Relaxed structures: CuIn2Bi

Biaxial strain was applied to CuIn2Bi in the (0001) plane. Positive strain is tensile. Indices refer to the conventional cell of the ordered crystal (R3m). The atoms and the rest of the lattice relaxed, so that the only stress is the imposed one.

CuIn2Bi (R3m), -1.2% biaxial strain in the (0001) plane, relaxed in r2SCAN (VASP):
{"group": "R3m", "cell": {"a": 4.333, "c": 18.089}, "sites": [["Bi", "3a", 0, 0, 0.8348], ["Cu", "3a", 0, 0, 0.9907], ["In", "3a", 0, 0, 0.3888], ["In", "3a", 0, 0, 0.6051]]}

CuIn2Bi (R3m), -1.2% biaxial strain in the (0001) plane, relaxed in PBEsol (VASP):
{"group": "R3m", "cell": {"a": 4.298, "c": 17.893}, "sites": [["Bi", "3a", 0, 0, 0.1668], ["Cu", "3a", 0, 0, 0.0079], ["In", "3a", 0, 0, 0.3945], ["In", "3a", 0, 0, 0.6114]]}

CuIn2Bi (R3m), +1.2% biaxial strain in the (0001) plane, relaxed in r2SCAN (VASP):
{"group": "R3m", "cell": {"a": 4.438, "c": 17.601}, "sites": [["Bi", "3a", 0, 0, 0.8338], ["Cu", "3a", 0, 0, 0.9911], ["In", "3a", 0, 0, 0.3886], ["In", "3a", 0, 0, 0.606]]}

CuIn2Bi (R3m), +1.2% biaxial strain in the (0001) plane, relaxed in PBEsol (VASP):
{"group": "R3m", "cell": {"a": 4.402, "c": 17.353}, "sites": [["Bi", "3a", 0, 0, 0.8322], ["Cu", "3a", 0, 0, 0.9931], ["In", "3a", 0, 0, 0.388], ["In", "3a", 0, 0, 0.6061]]}

CuIn2Bi (R3m), +2.4% biaxial strain in the (0001) plane, relaxed in r2SCAN (VASP):
{"group": "R3m", "cell": {"a": 4.49, "c": 17.339}, "sites": [["Bi", "3a", 0, 0, 0.8331], ["Cu", "3a", 0, 0, 0.9917], ["In", "3a", 0, 0, 0.3884], ["In", "3a", 0, 0, 0.6062]]}

CuIn2Bi (R3m), +2.4% biaxial strain in the (0001) plane, relaxed in PBEsol (VASP):
{"group": "R3m", "cell": {"a": 4.455, "c": 17.036}, "sites": [["Bi", "3a", 0, 0, 0.1686], ["Cu", "3a", 0, 0, 0.0057], ["In", "3a", 0, 0, 0.3939], ["In", "3a", 0, 0, 0.6124]]}

CuIn2Bi (R3m), +2.4% biaxial strain in the (0001) plane, other dimensions held, relaxed in r2SCAN (VASP):
{"group": "R3m", "cell": {"a": 4.49, "c": 17.811}, "sites": [["Bi", "3a", 0, 0, 0.8348], ["Cu", "3a", 0, 0, 0.99], ["In", "3a", 0, 0, 0.3887], ["In", "3a", 0, 0, 0.6059]]}

CuIn2Bi (R3m), +2.4% biaxial strain in the (0001) plane, other dimensions held, relaxed in PBEsol (VASP):
{"group": "R3m", "cell": {"a": 4.455, "c": 17.592}, "sites": [["Bi", "3a", 0, 0, 0.1668], ["Cu", "3a", 0, 0, 0.0084], ["In", "3a", 0, 0, 0.3937], ["In", "3a", 0, 0, 0.6117]]}
